Relaxed structures: AlGaB4N6

One point defect at a time was put into AlGaB4N6: B vacancy (site 3 of 4); N vacancy (site 3 of 6); F interstitial. The perfect cell has 24 atoms. Its lattice was held, and the atoms relaxed.

A neutral B vacancy (site 3 of 4) in AlGaB4N6 (Pm), 24-atom cell, spin-polarized, relaxed in r2SCAN (VASP):
23
Lattice="2.7646 -0.0025 4.7801 2.7646 0.0025 -4.7801 2.7646 6.8304 -0.0036" pbc="T T T"
N 4.147 3.66 -3.987
Ga 5.503 4.562 -3.204
N 5.542 6.525 -3.194
B 4.147 0.139 -2.38
N 4.147 1.648 -2.118
B 2.765 2.265 -1.591
N 2.769 3.759 -1.563
N 5.524 3.759 -1.563
Al 4.147 4.562 -0.802
N 6.911 6.368 -0.801
N 4.147 6.464 -0.799
N 2.952 1.636 -0.135
N 5.342 1.636 -0.135
B 2.759 0.13 -0.005
B 5.535 0.13 -0.005
B 4.147 2.248 0.768
N 4.147 3.737 0.756
Ga 5.556 4.56 1.576
N 5.516 6.523 1.586
B 4.147 0.186 2.382
N 4.147 1.711 2.381
B 2.764 2.263 3.189
Al 4.147 4.461 4.03

A neutral B vacancy (site 3 of 4) in AlGaB4N6 (Pm), 24-atom cell, spin-polarized, relaxed in PBEsol (Quantum ESPRESSO):
23
Lattice="2.756 -0.0027 4.7637 2.756 0.0027 -4.7637 2.756 6.8409 -0.0038" pbc="T T T"
N 4.134 3.608 -3.957
Ga 5.482 4.586 -3.186
N 5.519 6.542 -3.185
B 4.134 0.148 -2.368
N 4.134 1.65 -2.128
B 2.773 2.252 -1.587
B 5.495 2.252 -1.587
N 2.769 3.753 -1.557
N 5.499 3.753 -1.557
Al 4.134 4.599 -0.798
N 6.89 6.359 -0.799
N 4.134 6.5 -0.804
N 2.954 1.644 -0.131
N 5.313 1.644 -0.131
B 2.768 0.142 -0.015
B 5.5 0.142 -0.015
B 4.134 2.241 0.762
N 4.134 3.746 0.758
Ga 5.542 4.583 1.578
N 5.505 6.539 1.578
B 4.134 0.189 2.374
N 4.134 1.716 2.371
Al 4.134 4.46 4.023

A neutral N vacancy (site 3 of 6) in AlGaB4N6 (Pm), 24-atom cell, spin-polarized, relaxed in r2SCAN (VASP) (doubtful: the result may have an error that comes from the set-up or the analysis):
23
Lattice="2.7646 -0.0025 4.7801 2.7646 0.0025 -4.7801 2.7646 6.8304 -0.0036" pbc="T T T"
Ga 5.372 4.535 -3.262
N 5.541 6.502 -3.185
B 4.147 0.145 -2.393
N 4.147 1.705 -2.39
B 2.76 2.23 -1.59
N 2.757 3.754 -1.56
N 5.537 3.754 -1.56
Al 4.147 4.56 -0.788
N 4.147 6.441 -0.798
N 6.911 6.453 -0.811
Al 6.911 4.562 -0.729
B 2.767 0.135 0.006
B 5.526 0.135 0.006
N 2.763 1.684 -0.003
N 5.531 1.684 -0.003
B 1.382 2.086 0.787
B 4.147 2.219 0.808
N 4.147 3.734 0.791
Ga 5.686 4.532 1.518
N 5.518 6.499 1.595
B 4.147 0.157 2.387
N 4.147 1.697 2.398
B 2.77 2.228 3.19

A neutral N vacancy (site 3 of 6) in AlGaB4N6 (Pm), 24-atom cell, spin-polarized, relaxed in PBEsol (Quantum ESPRESSO) (doubtful: the result may have an error that comes from the set-up or the analysis):
23
Lattice="2.756 -0.0027 4.7637 2.756 0.0027 -4.7637 2.756 6.8409 -0.0038" pbc="T T T"
Ga 5.357 4.54 -3.252
N 5.523 6.518 -3.174
B 4.134 0.145 -2.385
N 4.134 1.709 -2.383
B 2.75 2.228 -1.585
N 2.748 3.749 -1.559
N 5.52 3.749 -1.559
Al 4.134 4.577 -0.787
N 4.134 6.466 -0.795
N 6.89 6.478 -0.809
Al 6.89 4.573 -0.722
B 2.758 0.136 0.007
B 5.51 0.136 0.007
N 2.752 1.691 0
N 5.516 1.691 0
B 1.378 2.083 0.79
B 4.134 2.217 0.805
N 4.134 3.73 0.789
Ga 5.666 4.538 1.512
N 5.501 6.515 1.589
B 4.134 0.155 2.379
N 4.134 1.697 2.389
B 2.762 2.225 3.178

A neutral F interstitial in AlGaB4N6 (Pm), 24-atom cell, relaxed in r2SCAN (VASP):
25
Lattice="2.7646 -0.0025 4.7801 2.7646 0.0025 -4.7801 2.7646 6.8304 -0.0036" pbc="T T T"
N 4.165 3.68 -3.945
Ga 5.56 4.587 -3.052
N 5.56 6.571 -3.083
N 4.192 1.71 -2.353
B 1.461 0.196 -2.325
B 4.13 0.196 -2.325
B 2.796 2.229 -1.59
N 2.796 3.678 -1.581
N 5.56 3.719 -1.462
Al 4.171 4.557 -0.757
N 4.281 6.542 -0.827
N 6.839 6.542 -0.827
B 2.796 0.198 -0.046
B 5.56 0.195 0.037
N 2.796 1.712 0.045
N 5.56 1.691 0.036
F 2.796 5.255 -0.035
N 4.191 3.678 0.835
B 1.411 2.215 0.859
B 4.18 2.215 0.859
Ga 5.56 4.62 1.627
N 5.56 6.503 1.627
N 4.164 1.708 2.427
B 2.796 2.218 3.235
Al 4.185 4.555 4.023

A neutral F interstitial in AlGaB4N6 (Pm), 24-atom cell, relaxed in PBEsol (Quantum ESPRESSO):
25
Lattice="2.756 -0.0027 4.7637 2.756 0.0027 -4.7637 2.756 6.8409 -0.0038" pbc="T T T"
N 4.153 3.684 -3.93
N 5.543 6.585 -3.072
Ga 5.543 4.597 -3.035
B 1.454 0.195 -2.321
B 4.12 0.195 -2.321
N 4.178 1.712 -2.347
B 2.787 2.222 -1.582
N 2.787 3.678 -1.573
N 5.543 3.701 -1.46
Al 4.168 4.57 -0.759
N 4.266 6.565 -0.822
N 6.82 6.565 -0.822
B 2.787 0.201 -0.036
B 5.543 0.188 0.034
N 2.787 1.719 0.045
N 5.543 1.694 0.038
F 2.787 5.276 -0.035
N 4.176 3.681 0.834
B 1.405 2.212 0.853
B 4.169 2.212 0.853
Ga 5.543 4.635 1.623
N 5.543 6.523 1.619
N 4.151 1.709 2.417
B 2.787 2.206 3.222
Al 4.162 4.568 4.005
